Crystal record: MgZrRhAl (F-43m)

The starting structure is a calculated one from the Open Quantum Materials Database.

Structure relaxed by r2SCAN in the program VASP. Also run on that structure: RPA@r2SCAN (VASP). Relaxed separately: the hybrid HSE06 (VASP) and PBEsol (Quantum ESPRESSO).

Computing times, on virtual CPUs of a shared Intel Xeon server
Method | k-points | One run
r2SCAN (VASP) | 7×7×7 | not given
r2SCAN (GPAW) | 7×7×7 | 52 s on 2 CPUs
PBEsol (Quantum ESPRESSO) | 7×7×7 | not given
mBJ (VASP) | 7×7×7 | not given
TASK (VASP) | 7×7×7 | not given
B3LYP (VASP) | 4×4×4 | not given
HSE06 (VASP) | 4×4×4 | not given
RPA@r2SCAN (VASP) | n/a | not given
PBEsol+DMFT (w2dynamics) | 16×16×16 | not given
One run is the wall time to compute the 4-atom cell from scratch, at fixed geometry with those k-points, plus any analysis of its bands, orbitals and charges, which differs between methods. Semilocal runs correct the energies, forces and stresses of B3LYP (VASP) and HSE06 (VASP) for a coarse k-mesh, and a single run's time leaves them out. The RPA's time for a cell covers about twenty starts of its program, on the primitive cell and several k-meshes, which count as one run. DMFT's k-points and times are for primitive cells, which can have fewer atoms, and one run covers its bands and all the iterations of its loop.

The RPA's numerical error is about 5 meV per atom in a crystal with a clear gap and 15 in one without, or at times three times that, so it doesn't resolve smaller differences. The HSE06 k-mesh is coarse, which can put its gap about 0.1 eV off.

The crystal is cubic (F-43m). Its primitive cell in extended XYZ format, in Å:
4
Lattice="0 3.2141 3.2141 3.2141 0 3.2141 3.2141 3.2141 0" pbc="T T T"
Mg 0 0 0
Al 1.607 1.607 1.607
Zr 4.821 4.821 4.821
Rh 3.214 3.214 3.214

Property | Method and value
Band gap (eV) | r2SCAN gives 0.72, HSE06 gives 0.96, PBEsol gives 0.60
Formation energy (eV/atom) | r2SCAN gives −0.649, HSE06 gives −0.727, PBEsol gives −0.585, RPA@r2SCAN gives −0.603
Volume per atom (Å³) | r2SCAN gives 16.60, HSE06 gives 16.46, PBEsol gives 16.35
Bulk modulus (GPa) | PBEsol gives 133
Harmonic-mean electron mass (m_e) | r2SCAN gives 0.833, HSE06 gives 0.719
Harmonic-mean hole mass (m_e) | r2SCAN gives 0.80, HSE06 gives 0.73
Shear modulus (GPa) | PBEsol gives 58
Debye temperature from elasticity (K) | PBEsol gives 400

In r2SCAN the gap is indirect; the valence edge is mainly Rh d and Zr d; the conduction edge is mainly Rh d. The hybrid B3LYP in the program VASP disagrees on the band gap, giving 1.28 eV. Dynamical mean-field theory (PBEsol+DMFT in w2dynamics; U = 4.5 eV and J = 0.67 eV on Rh d) describes the paramagnet at 600 K. Such results depend on U and J, and a gap is typically 0.6 eV off. The paramagnet is an insulator, whose states are 21% Rh d just below the gap and 36% just above. It has a gap of about 0.5 eV and no large unscreened d moment.

At 0 K, PBEsol finds no imaginary vibration at the zone centre.